Relaxed structures: BaP

In BaP, every Ba atom was replaced by Be, Ca or Sr. Each began in the structure of BaP, and the atoms and the lattice relaxed within its symmetry.

BaP (C2/m), relaxed in r2SCAN (VASP):
{"group": "C2/m", "cell": {"a": 11.152, "b": 4.5, "c": 5.007, "beta": 98.48}, "sites": [["Ba", "4i", 0.1278, 0, 0.2302], ["P", "4i", 0.0825, 0.5, 0.6585]]}

BaP (C2/m), relaxed in PBEsol (Quantum ESPRESSO):
{"group": "C2/m", "cell": {"a": 11.023, "b": 4.429, "c": 4.91, "beta": 98.06}, "sites": [["Ba", "4i", 0.1289, 0, 0.225], ["P", "4i", 0.0823, 0.5, 0.6618]]}

BaP (C2/m), relaxed in vdW-DF2 (SIESTA):
{"group": "C2/m", "cell": {"a": 11.571, "b": 4.621, "c": 5.082, "beta": 98.81}, "sites": [["Ba", "4i", 0.1299, 0, 0.2342], ["P", "4i", 0.0854, 0.5, 0.664]]}

BeP (C2/m), unstable to distortion according to a learned potential, relaxed in r2SCAN (VASP):
{"group": "C2/m", "cell": {"a": 9.484, "b": 3.221, "c": 3.413, "beta": 109.73}, "sites": [["Be", "4i", 0.1529, 0, 0.0564], ["P", "4i", 0.1124, 0.5, 0.4913]]}

BeP (C2/m), unstable to distortion according to a learned potential, relaxed in PBEsol (Quantum ESPRESSO):
{"group": "C2/m", "cell": {"a": 9.349, "b": 3.184, "c": 3.397, "beta": 110.24}, "sites": [["Be", "4i", 0.1497, 0, 0.0391], ["P", "4i", 0.1141, 0.5, 0.4855]]}

CaP (C2/m), relaxed in r2SCAN (VASP):
{"group": "C2/m", "cell": {"a": 10.555, "b": 4.076, "c": 4.282, "beta": 100.72}, "sites": [["Ca", "4i", 0.1313, 0, 0.2423], ["P", "4i", 0.09, 0.5, 0.6885]]}

CaP (C2/m), relaxed in PBEsol (Quantum ESPRESSO):
{"group": "C2/m", "cell": {"a": 10.442, "b": 4.015, "c": 4.206, "beta": 100.08}, "sites": [["Ca", "4i", 0.132, 0, 0.2411], ["P", "4i", 0.0895, 0.5, 0.6927]]}

SrP (C2/m), relaxed in r2SCAN (VASP):
{"group": "C2/m", "cell": {"a": 10.932, "b": 4.301, "c": 4.597, "beta": 99.82}, "sites": [["P", "4i", 0.0865, 0.5, 0.6753], ["Sr", "4i", 0.1303, 0, 0.2369]]}

SrP (C2/m), relaxed in PBEsol (Quantum ESPRESSO):
{"group": "C2/m", "cell": {"a": 10.799, "b": 4.241, "c": 4.509, "beta": 99.29}, "sites": [["P", "4i", 0.0862, 0.5, 0.679], ["Sr", "4i", 0.1309, 0, 0.2347]]}

SrP (C2/m), relaxed in vdW-DF2 (SIESTA):
{"group": "C2/m", "cell": {"a": 11.3, "b": 4.375, "c": 4.672, "beta": 100.44}, "sites": [["P", "4i", 0.0894, 0.5, 0.6821], ["Sr", "4i", 0.1313, 0, 0.2409]]}

CaP (C2/m), held on the lattice of BaP, relaxed in r2SCAN (VASP):
{"group": "C2/m", "cell": {"a": 11.15, "b": 4.501, "c": 5.008, "beta": 98.46}, "sites": [["Ca", "4i", 0.1249, 0, 0.2988], ["P", "4i", 0.0866, 0.5, 0.6586]]}

CaP (C2/m), held on the lattice of BaP, relaxed in PBEsol (Quantum ESPRESSO):
{"group": "C2/m", "cell": {"a": 11.024, "b": 4.429, "c": 4.911, "beta": 98.07}, "sites": [["Ca", "4i", 0.1259, 0, 0.292], ["P", "4i", 0.0866, 0.5, 0.6622]]}
